Relaxed structures: Ti2VN3

Films of Ti2VN3 with (001) faces were cut to different thicknesses. Each has the bulk's composition, and bare surfaces. The in-plane lattice was held at the bulk's, and all atoms relaxed.

Ti2VN3 (I4/mmm), relaxed in PBEsol (VASP):
{"group": "I4/mmm", "cell": {"a": 2.943, "c": 12.513}, "sites": [["N", "2b", 0, 0, 0.5], ["N", "4e", 0, 0, 0.1668], ["Ti", "4e", 0, 0, 0.338], ["V", "2a", 0, 0, 0]]}

The (001) surface of Ti2VN3 (I4/mmm), 6.3 Å film, relaxed in r2SCAN (VASP):
6
Lattice="2.9645 0 0 0 2.9645 0 0 0 17.1715" pbc="T T F"
N 1.482 1.482 6.417
Ti 0 0 6.631
N 0 0 8.586
V 1.482 1.482 8.586
Ti 0 0 10.541
N 1.482 1.482 10.754

The (001) surface of Ti2VN3 (I4/mmm), 6.3 Å film, relaxed in PBEsol (VASP):
6
Lattice="2.9434 0 0 0 2.9434 0 0 0 17.1715" pbc="T T F"
N 1.472 1.472 6.435
Ti 0 0 6.645
N 0 0 8.586
V 1.472 1.472 8.586
Ti 0 0 10.526
N 1.472 1.472 10.737

The (001) surface of Ti2VN3 (I4/mmm), 12.5 Å film, relaxed in r2SCAN (VASP):
12
Lattice="2.9645 0 0 0 2.9645 0 0 0 23.4216" pbc="T T F"
N 1.482 1.482 6.39
Ti 0 0 6.59
N 0 0 8.533
V 1.482 1.482 8.574
Ti 0 0 10.575
N 1.482 1.482 10.681
N 0 0 12.74
Ti 1.482 1.482 12.846
V 0 0 14.848
N 1.482 1.482 14.889
Ti 1.482 1.482 16.831
N 0 0 17.032

The (001) surface of Ti2VN3 (I4/mmm), 12.5 Å film, relaxed in PBEsol (VASP):
12
Lattice="2.9434 0 0 0 2.9434 0 0 0 23.4216" pbc="T T F"
N 1.472 1.472 6.438
Ti 0 0 6.637
N 0 0 8.564
V 1.472 1.472 8.61
Ti 0 0 10.597
N 1.472 1.472 10.688
N 0 0 12.734
Ti 1.472 1.472 12.824
V 0 0 14.811
N 1.472 1.472 14.858
Ti 1.472 1.472 16.785
N 0 0 16.984

The (001) surface of Ti2VN3 (I4/mmm), 18.8 Å film, relaxed in r2SCAN (VASP):
18
Lattice="2.9645 0 0 0 2.9645 0 0 0 29.6717" pbc="T T F"
N 1.482 1.482 6.354
Ti 0 0 6.552
N 0 0 8.492
V 1.482 1.482 8.542
Ti 0 0 10.537
N 1.482 1.482 10.642
N 0 0 12.714
Ti 1.482 1.482 12.811
V 0 0 14.836
N 1.482 1.482 14.836
Ti 1.482 1.482 16.861
N 0 0 16.958
N 1.482 1.482 19.03
Ti 0 0 19.134
V 1.482 1.482 21.13
N 0 0 21.18
Ti 0 0 23.119
N 1.482 1.482 23.317

The (001) surface of Ti2VN3 (I4/mmm), 18.8 Å film, relaxed in PBEsol (VASP):
18
Lattice="2.9434 0 0 0 2.9434 0 0 0 29.6717" pbc="T T F"
N 1.472 1.472 6.441
Ti 0 0 6.638
N 0 0 8.563
V 1.472 1.472 8.619
Ti 0 0 10.6
N 1.472 1.472 10.685
N 0 0 12.743
Ti 1.472 1.472 12.819
V 0 0 14.836
N 1.472 1.472 14.836
N 0 0 16.929
Ti 1.472 1.472 16.853
N 1.472 1.472 18.987
Ti 0 0 19.072
N 0 0 21.109
V 1.472 1.472 21.053
Ti 0 0 23.034
N 1.472 1.472 23.231
